Orthorhombic BaLaFe2O5 from first principles

The starting structure is that of BaDyFe2O5 (Pmma), with Dy replaced by La.

VASP relaxed the atoms and the lattice in PBE+U, with PBE PAW potentials (O, Fe_pv, Ba_sv_GW, La), a 520 eV cutoff, Gaussian smearing of 0.05 eV, U = 5.3 eV on Fe d and 3×6×3 k-points along the computed cell's own vectors. r2SCAN was run once at that geometry, with no U, from the same starting spins. The spins are collinear and spin–orbit coupling is left out, so no moment has an orbital part. An atom's moment is the part within a sphere round it, so the atoms' moments needn't add up to the cell's. In a test, such moments on V to Ni lay typically 0.2 to 0.4 μB from measured ordered moments. In a test, a search of spin orders like the one below ended with antiparallel spins for three in four known antiferromagnets, and with parallel ones for seven in eight ferromagnets.

Computing times, on virtual CPUs of a shared server
Method | k-points | Work | Runs | Total CPU time
PBE+U (VASP) | 3×6×3 | 1 cell of 18 atoms, relaxed | 7 | 3.3 h
r2SCAN (VASP) | 3×6×3 | 1 cell of 18 atoms, fixed geometry | 1 | 1.9 h
A total includes any relaxation, mostly from another method's geometry, and further runs for band edges, spin states, other properties or references, whose cells and meshes can differ.

The PBE+U formation energy is against the pure elements, each relaxed by the same method but with no U on Fe. It includes the fitted corrections of Wang et al. (2021) that the Materials Project uses: −0.687 eV for each O and −2.256 eV for each Fe. In a test on known compounds, such values lay typically 0.05 eV per atom from measured enthalpies, and over 0.18 in one case of ten. It doesn't show whether the crystal is stable against other compounds.

The crystal is orthorhombic, Pmma (No. 51), with a = 8.248 Å, b = 3.977 Å, c = 7.809 Å. These and the sites are of the conventional cell, and the computed one has 18 atoms.

Element | Site | Position | Spin moment in PBE+U (μB) | Spin moment in r2SCAN (μB)
O | 4j | 0.0139, 1/2, 0.6983 | 0.08 | 0.06
O | 2e | 1/4, 0, 0.3100 | −0.05 | −0.14
O | 2e | 1/4, 0, 0.6969 | 0.17 | 0.21
O | 2f | 3/4, 1/2, 0.0046 | 0.14 | 0.07
Fe | 2f | 3/4, 1/2, 0.2468 | 4.19 | 3.89
Fe | 2f | 1/4, 1/2, 0.2603 | −3.64 | −3.59
Ba | 2a | 0, 0, 0 | 0.00 | 0.00
La | 2c | 0, 0, 1/2 | 0.00 | 0.01

Property | Method and value
Net spin moment of the 18-atom cell | PBE+U gives 2.00 μB, r2SCAN gives 1.22 μB
Formation energy | PBE+U gives −2.605 eV/atom
Volume | PBE+U gives 14.23 Å³ per atom

In PBE+U the state given has antiparallel spins that don't cancel, and a gap at the computed k-points. Its spins started with sizes of 5 μB on Fe. The crystal was first relaxed from a start with parallel spins, and two other patterns of signs were then tried at that geometry. The lower lay 74 meV per atom of Fe below the first state, so it was relaxed in its turn and is the one given. The first had parallel spins, with a net moment of 18.00 μB for this cell. An order that wasn't tried may lie lower. The relaxation kept the symmetry of the atoms and their starting spins. Any distortions of under 0.02 Å were then averaged out. r2SCAN reached another spin state than PBE+U did.